Relaxed structures: In4PAs3

One point defect at a time was put into In4PAs3: P vacancy; As vacancy (site 1 of 3); As vacancy (site 3 of 3). The perfect cell has 32 atoms. Its lattice was held, and the atoms relaxed.

A neutral P vacancy in In4PAs3 (R3m), 32-atom cell, relaxed in PBEsol (VASP):
{"group": "R3m", "cell": {"a": 8.543, "c": 41.808}, "sites": [["As", "3a", 0, 0, 0.2514], ["As", "3a", 0, 0, 0.4986], ["As", "3a", 0, 0, 0.7488], ["As", "9b", 0.0004, 0.5002, 0.5003], ["As", "9b", 0.0181, 0.509, 0.7471], ["As", "9b", 0.1677, 0.3353, 0.5862], ["In", "3a", 0, 0, 0.0464], ["In", "3a", 0, 0, 0.3143], ["In", "3a", 0, 0, 0.5633], ["In", "3a", 0, 0, 0.8116], ["In", "9b", 0.0006, 0.5003, 0.5635], ["In", "9b", 0.0042, 0.5021, 0.8108], ["In", "9b", 0.0046, 0.5023, 0.3165], ["In", "9b", 0.0062, 0.5031, 0.0628], ["P", "9b", 0.0028, 0.5014, 0.0014]]}

A neutral As vacancy (site 1 of 3) in In4PAs3 (R3m), 32-atom cell, relaxed in PBEsol (VASP):
{"group": "R3m", "cell": {"a": 8.543, "c": 41.808}, "sites": [["As", "3a", 0, 0, 0.5003], ["As", "3a", 0, 0, 0.7486], ["As", "9b", 0, 0.5, 0.7489], ["As", "9b", 0.1671, 0.3341, 0.5848], ["As", "9b", 0.1684, 0.3369, 0.8349], ["In", "3a", 0, 0, 0.0605], ["In", "3a", 0, 0, 0.3064], ["In", "3a", 0, 0, 0.5635], ["In", "3a", 0, 0, 0.8133], ["In", "9b", 0.0002, 0.5001, 0.812], ["In", "9b", 0.002, 0.501, 0.06], ["In", "9b", 0.0023, 0.5012, 0.3146], ["In", "9b", 0.1745, 0.349, 0.8986], ["P", "3a", 0, 0, 0.9996], ["P", "9b", 0.0061, 0.503, 0.9984]]}

A neutral As vacancy (site 3 of 3) in In4PAs3 (R3m), 32-atom cell, relaxed in PBEsol (VASP):
{"group": "R3m", "cell": {"a": 8.543, "c": 41.808}, "sites": [["As", "3a", 0, 0, 0.2499], ["As", "3a", 0, 0, 0.4999], ["As", "9b", 0.0004, 0.5002, 0.2513], ["As", "9b", 0.0021, 0.5011, 0.7505], ["As", "9b", 0.018, 0.509, 0.4982], ["In", "3a", 0, 0, 0.061], ["In", "3a", 0, 0, 0.3149], ["In", "3a", 0, 0, 0.5627], ["In", "3a", 0, 0, 0.7976], ["In", "9b", 0.0003, 0.5001, 0.3145], ["In", "9b", 0.0039, 0.502, 0.5619], ["In", "9b", 0.0064, 0.5032, 0.814], ["In", "9b", 0.1689, 0.3378, 0.3965], ["P", "3a", 0, 0, 0], ["P", "9b", 0.1681, 0.3363, 0.3348]]}
